Tetragonal WMn from first principles

This crystal was modelled from WMn (Cmm2; itself made from W by substitution) by relaxing it anew from the CsCl type structure.

How was it computed?
We optimised the atoms and lattice with plane-wave PBEsol in GPAW, keeping the symmetry. We then ran r2SCAN (our DFT code) on the result. For comparison we relaxed it with the machine-learned potential PET-OMat-S.

Computing times, on virtual CPUs of a shared Intel Xeon (Granite Rapids) server
Method | k-points | One run
PBEsol (GPAW) | 14×14×7 | 70 s on 8 CPUs
r2SCAN (our DFT code) | 14×14×7 | not given
PET-OMat-S | n/a | under 1 s on 1 CPU
One run is the wall time to compute the 4-atom cell from scratch, at fixed geometry with those k-points, plus any analysis of its bands, orbitals and charges, which differs between methods.

A machine-learned potential finds that this structure, once disturbed, distorts and gains at least 20 meV per atom. The relaxed crystal lies within 0.1 Å of the higher symmetry Pm-3m. In a test of crystals so near a higher symmetry, about one in twenty had stopped over 1 meV per atom short of its minimum. The density of states is a broadened average over interpolated bands, and can be 20% or more from the value at the Fermi level itself. The formation energy's elemental references include antiferromagnetic fcc Mn. Bulk WMn was computed with one antiparallel order, which can lower its symmetry. At its relaxed geometry under PBEsol, the parallel order ends about 20 meV per magnetic atom higher, and no other order was tried.

Where are the atoms?
data_WMn
_symmetry_space_group_name_H-M 'P4/mmm'
_symmetry_Int_Tables_number 123
_cell_length_a 2.984
_cell_length_b 2.984
_cell_length_c 2.956
_cell_angle_alpha 90
_cell_angle_beta 90
_cell_angle_gamma 90
loop_
_atom_site_label
_atom_site_fract_x
_atom_site_fract_y
_atom_site_fract_z
Mn1 0 0 0
W1 0.5 0.5 0.5

What does the calculation predict?
Formation energy (eV/atom): PBEsol gives 0.111, PET-OMat-S gives 0.095
Volume per atom (Å³): PBEsol gives 13.16, PET-OMat-S gives 13.50
Bulk modulus (GPa): PET-OMat-S gives 238
Density of states within 0.4 eV of E_F (states/eV per atom): PBEsol gives 1.21, r2SCAN gives 1.03

It has no band gap in PBEsol, and the states at the Fermi level are mainly Mn d and W d.

What is known of its stability?
At 0 K, PET-OMat-S finds no imaginary vibration in a supercell of 16 atoms. In PBEsol it is unstable against its elements.